Mn6WO12 (R-3)

The starting structure is that of In6WO12 (R-3), with In replaced by Mn.

VASP relaxed the atoms and the lattice in PBE+U, with PBE PAW potentials (O, Mn_pv, W_sv), a 520 eV cutoff, Gaussian smearing of 0.05 eV, U = 3.9 eV on Mn d, U = 6.2 eV on W d and 4×4×4 k-points along the computed cell's own vectors. r2SCAN was run once at that geometry, with no U, from the same starting spins. The spins are collinear and spin–orbit coupling is left out, so no moment has an orbital part. An atom's moment is the part within a sphere round it, so the atoms' moments needn't add up to the cell's. In a test, such moments on V to Ni lay typically 0.2 to 0.4 μB from measured ordered moments. In a test, a search of spin orders like the one below ended with antiparallel spins for three in four known antiferromagnets, and with parallel ones for seven in eight ferromagnets.

Computing times, on virtual CPUs of a shared server
Method | k-points | Work | Runs | Total CPU time
PBE+U (VASP) | 4×4×4 | 1 cell of 19 atoms, relaxed | 4 | 61 min
r2SCAN (VASP) | 4×4×4 | 1 cell of 19 atoms, fixed geometry | 1 | 26 min
A total includes any relaxation, mostly from another method's geometry, and further runs for band edges, spin states, other properties or references, whose cells and meshes can differ.

The PBE+U formation energy is against the pure elements, each relaxed by the same method but with no U on Mn or W. It includes the fitted corrections of Wang et al. (2021) that the Materials Project uses: −0.687 eV for each O, −1.668 eV for each Mn and −4.438 eV for each W. In a test on known compounds, such values lay typically 0.05 eV per atom from measured enthalpies, and over 0.18 in one case of ten. It doesn't show whether the crystal is stable against other compounds.

The crystal is trigonal, R-3 (No. 148, hexagonal axes), with a = 9.303 Å, c = 8.287 Å. These and the sites are of the conventional cell, and the computed one has 19 atoms.

Element | Site | Position | Spin moment in PBE+U (μB) | Spin moment in r2SCAN (μB)
O | 18f | 0.2127, 0.2221, 0.3978 | −0.12 | −0.04
O | 18f | 0.1824, 0.0218, 0.1303 | −0.02 | 0.03
Mn | 18f | 0.1197, 0.4155, 0.0221 | 3.99 | 3.85
W | 3a | 0, 0, 0 | 0.16 | 0.18

Net spin moment of the 19-atom cell: PBE+U gives 24.00 μB, r2SCAN gives 24.00 μB
Formation energy: PBE+U gives −2.010 eV/atom
Volume: PBE+U gives 10.90 Å³ per atom

In PBE+U the state given has parallel spins, and a gap at the computed k-points. Its spins started with sizes of 5 μB on Mn and 0.6 μB on W. The crystal was first relaxed from a start with parallel spins, and two other patterns of signs were then tried at that geometry. The first state is the one given. The nearest other had antiparallel spins that cancel, and lay 48 meV per atom of Mn above it. An order that wasn't tried may lie lower. The relaxation kept the symmetry of the atoms and their starting spins. Any distortions of under 0.02 Å were then averaged out.